Computed properties of NaReF6 (R-3m)

This crystal was derived from CsReF6 (R-3) by replacing Cs by Na.

The geometry is from PBEsol (GPAW, 600 eV cutoff) under symmetry constraints. Single-point runs followed with PBEsol+SOC (VASP). Values from the machine-learned potential SevenNet-l3i5 follow a separate relaxation.

Computing times, on virtual CPUs of a shared Intel Xeon server
Method | k-points | One run
PBEsol (GPAW) | 8×8×8 | 90 s on 6 CPUs
PBEsol+SOC (VASP) | 8×8×8 | not given
r2SCAN (VASP) | 8×8×8 | not given
SevenNet-l3i5 | n/a | 1.1 s on 1 CPU
One run is the wall time to compute the 8-atom cell from scratch, at fixed geometry with those k-points, plus any analysis of its bands, orbitals and charges, which differs between methods.

A machine-learned potential finds that this structure, once disturbed, distorts and gains at least 62 meV per atom. Bulk NaReF6 was computed with parallel spins. At its relaxed geometry under PBEsol, one antiparallel start ends about 35 meV per magnetic atom higher, and no other order was tried.

data_NaReF6
_symmetry_space_group_name_H-M 'R-3m'
_symmetry_Int_Tables_number 166
_cell_length_a 7.255
_cell_length_b 7.255
_cell_length_c 7.291
_cell_angle_alpha 90
_cell_angle_beta 90
_cell_angle_gamma 120
loop_
_atom_site_label
_atom_site_fract_x
_atom_site_fract_y
_atom_site_fract_z
F1 0.2117 0.4234 0.0142
Na1 0 0 0
Re1 0 0 0.5

Property | Method and value
Band gap (eV) | PBEsol gives 0.00, PBEsol+SOC gives 0.21
Formation energy (eV/atom) | PBEsol gives −2.284, SevenNet-l3i5 gives −2.349
Spin moment per atom (μB) | PBEsol gives 0.25, PBEsol+SOC gives 0.23
Volume per atom (Å³) | PBEsol gives 13.85, SevenNet-l3i5 gives 14.67

It has no band gap in PBEsol, and the states at the Fermi level are mainly Re d and F p.

A sample of this composition has been made, with a cell that fits Fm-3m (quoted by Mazej et al., 2007).

At 0 K, SevenNet-l3i5 finds it unstable against strain.